Ti2GaSn (I-4m2)

This crystal was derived from Ti2AlSn (I-4m2) by replacing Al by Ga.

Our DFT code relaxed the cell in r2SCAN, with our DFT code's soft PAW datasets, plane waves to 500 eV, Gaussian smearing of 0.1 eV. A copy was also relaxed with the hybrid HSE06 (our DFT code).

Computing times, on virtual CPUs of a shared Intel Xeon server
Method | k-points | One run
r2SCAN (our DFT code) | 10×10×10 | 92 s on 1 CPU
rSCAN (GPAW) | 10×10×10 | not given
HSE06 (our DFT code) | 8×8×8 | 74 s on 4 CPUs
One run is the wall time to compute the 4-atom cell from scratch, at fixed geometry with those k-points, plus any analysis of its bands, orbitals and charges, which differs between methods.

The plasma energy is the unscreened one, from the bands' slopes on the Fermi surface, which was sampled on a fine grid of its own, and not on the k-mesh. It is not the plasmon's energy, which is shifted by transitions between bands. Among metals that have been measured, Drude fits to optical data mostly come within 10% of such values for simple and noble metals. They are up to about 40% lower for transition metals and their compounds, and lower still for strongly correlated ones. The mean over directions is a root mean square. The resistivity is only the part that phonons cause in a perfect, ordered crystal, by the Boltzmann equation with harmonic phonons and no thermal expansion. In tests, half of 74 compounds measured 1.1 to 2 times r2SCAN's value, or 1.2 to 2.1 times PBEsol's, in part from their defects. A quarter measured more, carbides often several times as much, and a few about a third less than was computed. The mean over directions is the inverse of the mean conductivity, and is near a polycrystal's value. HSE06 tends to make a metal's bands too wide and its moments too large, so a GGA is often nearer to measurement.

data_Ti2GaSn
_symmetry_space_group_name_H-M 'I-4m2'
_symmetry_Int_Tables_number 119
_cell_length_a 3.937
_cell_length_b 3.937
_cell_length_c 9.046
_cell_angle_alpha 90
_cell_angle_beta 90
_cell_angle_gamma 90
loop_
_atom_site_label
_atom_site_fract_x
_atom_site_fract_y
_atom_site_fract_z
Ga1 0 0 0.5
Ti1 0 0 0
Ti2 0.5 0 0.25
Sn1 0 0.5 0.25

At 0 K, r2SCAN finds no imaginary vibration in a supercell of 256 atoms.

Formation energy (eV/atom): r2SCAN gives −0.403, HSE06 gives −0.407
Volume per atom (Å³): r2SCAN gives 17.52, HSE06 gives 17.37
Resistivity from phonons at 300 K (mean over directions), in μΩ cm: r2SCAN gives 29.4
Drude plasma energy (mean over directions), in eV: r2SCAN gives 3.68

It has no band gap in r2SCAN, and the states at the Fermi level are mainly Ti d. It has none in HSE06 either.